Computed properties of TiNbC (R-3m)

The starting structure is a calculated one from the Alexandria database (agm001003619).

Method
We optimised the atoms and lattice with plane-wave r2SCAN in our DFT code, keeping the symmetry. For comparison we relaxed it with the hybrid HSE06 (our DFT code).

Computing times, on virtual CPUs of a shared AMD EPYC server
Method | k-points | One run
r2SCAN (our DFT code) | 14×14×14 | 98 s on 1 CPU
r2SCAN (VASP) | 14×14×14 | not given
r2SCAN (our DFT code, second run) | 14×14×14 | 63 s on 1 CPU
HSE06 (our DFT code) | 11×11×11 | 37 s on 12 CPUs
HISS (our DFT code) | 11×11×11 | 43 s on 12 CPUs
PBEsol+DMFT (w2dynamics) | 12×12×12 | not given
One run is the wall time to compute the 6-atom cell from scratch, at fixed geometry with those k-points, plus any analysis of its bands, orbitals and charges, which differs between methods. DMFT's k-points and times are for primitive cells, which can have fewer atoms, and one run covers its bands and all the iterations of its loop.

The formation energy's elemental references include diamond-cubic C. The plasma energy is the unscreened one, from the bands' slopes on the Fermi surface, which was sampled on a fine grid of its own, and not on the k-mesh. It is not the plasmon's energy, which is shifted by transitions between bands. Among metals that have been measured, Drude fits to optical data mostly come within 10% of such values for simple and noble metals. They are up to about 40% lower for transition metals and their compounds, and lower still for strongly correlated ones. The mean over directions is a root mean square. The product ρλ of resistivity and mean free path follows from the Fermi surface alone, which was sampled on a fine grid of its own, and not on the k-mesh. It assumes one mean free path λ for all electrons, and gives neither ρ nor λ by itself. The smaller it is, the less resistivity a thin film's or wire's surfaces add. As a guide to real films it is rough: among metals that have been measured, fits to resistivity against thickness match it for some, and are larger for most, at times tenfold. The mean over directions is a harmonic one, and can be far from the value in any one direction: here the values in the basal plane and along c differ by a factor of up to 1.6. HSE06 tends to make a metal's bands too wide and its moments too large, so a GGA is often nearer to measurement.

Properties
Property | Method and value
Formation energy (eV/atom) | r2SCAN gives −0.675, HSE06 gives −0.695
Volume per atom (Å³) | r2SCAN gives 13.71, HSE06 gives 13.52
Drude plasma energy (mean over directions), in eV | r2SCAN gives 3.46
Resistivity times mean free path, ρλ (mean over directions), in 10⁻¹⁶ Ω m² | r2SCAN gives 15.3

It has no band gap in r2SCAN, and the states at the Fermi level are mainly Ti d and Nb d. It has none in HSE06 or HISS either. Dynamical mean-field theory (PBEsol+DMFT in w2dynamics; U = 3 eV and J = 0.48 eV on Nb d; U = 3.7 eV and J = 0.57 eV on Ti d) describes the paramagnet at 600 K. Such results depend on U and J. The paramagnet is a Fermi liquid. It has a mass enhancement of 1.1 and no large unscreened d moment.

Stability
At 0 K, PBEsol in our DFT code finds it unstable, with imaginary vibration at the zone centre (down to 42i cm⁻¹).

Structure
data_TiNbC
_symmetry_space_group_name_H-M 'R-3m'
_symmetry_Int_Tables_number 166
_cell_length_a 3.112
_cell_length_b 3.112
_cell_length_c 29.414
_cell_angle_alpha 90
_cell_angle_beta 90
_cell_angle_gamma 120
loop_
_atom_site_label
_atom_site_fract_x
_atom_site_fract_y
_atom_site_fract_z
C1 0 0 0.247
Ti1 0 0 0.1233
Nb1 0 0 0.3771